Relaxed structures: TaCr2

In TaCr2, one Ta atom in 8 was replaced by Ag or Cd. All runs used one cell of 24 atoms, in which the atoms and the lattice relaxed.

TaCr2 (Fd-3m), relaxed in GAM (VASP):
{"group": "Fd-3m", "origin": 2, "cell": {"a": 6.91}, "sites": [["Cr", "16d", 0, 0, 0.5], ["Ta", "8a", 0.125, 0.125, 0.125]]}

TaCr2 (Fd-3m), relaxed in LDA (VASP):
{"group": "Fd-3m", "origin": 2, "cell": {"a": 6.804}, "sites": [["Cr", "16d", 0, 0, 0.5], ["Ta", "8a", 0.125, 0.125, 0.125]]}

TaCr2 (Fd-3m), relaxed in r2SCAN+SOC (our DFT code):
{"group": "Fd-3m", "origin": 2, "cell": {"a": 6.891}, "sites": [["Cr", "16d", 0, 0, 0.5], ["Ta", "8a", 0.125, 0.125, 0.125]]}

Ag substituting for Ta in TaCr2 (Fd-3m), 1 in 8, relaxed in r2SCAN (our DFT code):
{"group": "P-43m", "cell": {"a": 6.881}, "sites": [["Ag", "1a", 0, 0, 0], ["Cr", "4e", 0.3744, 0.3744, 0.6256], ["Cr", "12i", 0.1239, 0.1239, 0.6252], ["Ta", "3c", 0, 0.5, 0.5], ["Ta", "4e", 0.2476, 0.2476, 0.2476]]}

Ag substituting for Ta in TaCr2 (Fd-3m), 1 in 8, relaxed in PBEsol (our DFT code):
{"group": "P-43m", "cell": {"a": 6.844}, "sites": [["Ag", "1a", 0, 0, 0], ["Cr", "4e", 0.3746, 0.3746, 0.6254], ["Cr", "12i", 0.1239, 0.1239, 0.6253], ["Ta", "3c", 0, 0.5, 0.5], ["Ta", "4e", 0.2478, 0.2478, 0.2478]]}

Ag substituting for Ta in TaCr2 (Fd-3m), 1 in 8, relaxed in GAM (VASP):
{"group": "P-43m", "cell": {"a": 6.905}, "sites": [["Ag", "1a", 0, 0, 0], ["Cr", "4e", 0.3748, 0.3748, 0.6252], ["Cr", "12i", 0.1246, 0.1246, 0.6245], ["Ta", "3c", 0, 0.5, 0.5], ["Ta", "4e", 0.2485, 0.2485, 0.2485]]}

Ag substituting for Ta in TaCr2 (Fd-3m), 1 in 8, relaxed in r2SCAN+SOC (our DFT code):
{"group": "P-43m", "cell": {"a": 6.879}, "sites": [["Ag", "1a", 0, 0, 0], ["Cr", "4e", 0.3743, 0.3743, 0.6257], ["Cr", "12i", 0.1239, 0.1239, 0.6252], ["Ta", "3c", 0, 0.5, 0.5], ["Ta", "4e", 0.2476, 0.2476, 0.2476]]}

Ag substituting for Ta in TaCr2 (Fd-3m), 1 in 8, relaxed in HSE06 (our DFT code):
{"group": "P-43m", "cell": {"a": 6.852}, "sites": [["Ag", "1a", 0, 0, 0], ["Cr", "4e", 0.3739, 0.3739, 0.6261], ["Cr", "12i", 0.1238, 0.1238, 0.6246], ["Ta", "3c", 0, 0.5, 0.5], ["Ta", "4e", 0.2462, 0.2462, 0.2462]]}

Cd substituting for Ta in TaCr2 (Fd-3m), 1 in 8, relaxed in r2SCAN (our DFT code):
{"group": "P-43m", "cell": {"a": 6.893}, "sites": [["Cd", "1a", 0, 0, 0], ["Cr", "4e", 0.375, 0.375, 0.625], ["Cr", "12i", 0.1244, 0.1244, 0.6246], ["Ta", "3c", 0, 0.5, 0.5], ["Ta", "4e", 0.2484, 0.2484, 0.2484]]}

Cd substituting for Ta in TaCr2 (Fd-3m), 1 in 8, relaxed in PBEsol (our DFT code):
{"group": "P-43m", "cell": {"a": 6.856}, "sites": [["Cd", "1a", 0, 0, 0], ["Cr", "4e", 0.3752, 0.3752, 0.6248], ["Cr", "12i", 0.1245, 0.1245, 0.6247], ["Ta", "3c", 0, 0.5, 0.5], ["Ta", "4e", 0.2487, 0.2487, 0.2487]]}

Cd substituting for Ta in TaCr2 (Fd-3m), 1 in 8, relaxed in GAM (VASP):
{"group": "P-43m", "cell": {"a": 6.918}, "sites": [["Cd", "1a", 0, 0, 0], ["Cr", "4e", 0.3753, 0.3753, 0.6247], ["Cr", "12i", 0.1251, 0.1251, 0.6238], ["Ta", "3c", 0, 0.5, 0.5], ["Ta", "4e", 0.2494, 0.2494, 0.2494]]}

Cd substituting for Ta in TaCr2 (Fd-3m), 1 in 8, relaxed in LDA (VASP):
{"group": "P-43m", "cell": {"a": 6.802}, "sites": [["Cd", "1a", 0, 0, 0], ["Cr", "4e", 0.3752, 0.3752, 0.6248], ["Cr", "12i", 0.1243, 0.1243, 0.6248], ["Ta", "3c", 0, 0.5, 0.5], ["Ta", "4e", 0.2485, 0.2485, 0.2485]]}

Cd substituting for Ta in TaCr2 (Fd-3m), 1 in 8, relaxed in r2SCAN+SOC (our DFT code):
{"group": "P-43m", "cell": {"a": 6.891}, "sites": [["Cd", "1a", 0, 0, 0], ["Cr", "4e", 0.375, 0.375, 0.625], ["Cr", "12i", 0.1244, 0.1244, 0.6246], ["Ta", "3c", 0, 0.5, 0.5], ["Ta", "4e", 0.2484, 0.2484, 0.2484]]}

Cd substituting for Ta in TaCr2 (Fd-3m), 1 in 8, relaxed in HSE06 (our DFT code):
{"group": "P-43m", "cell": {"a": 6.864}, "sites": [["Cd", "1a", 0, 0, 0], ["Cr", "4e", 0.3747, 0.3747, 0.6253], ["Cr", "12i", 0.1242, 0.1242, 0.6242], ["Ta", "3c", 0, 0.5, 0.5], ["Ta", "4e", 0.2473, 0.2473, 0.2473]]}
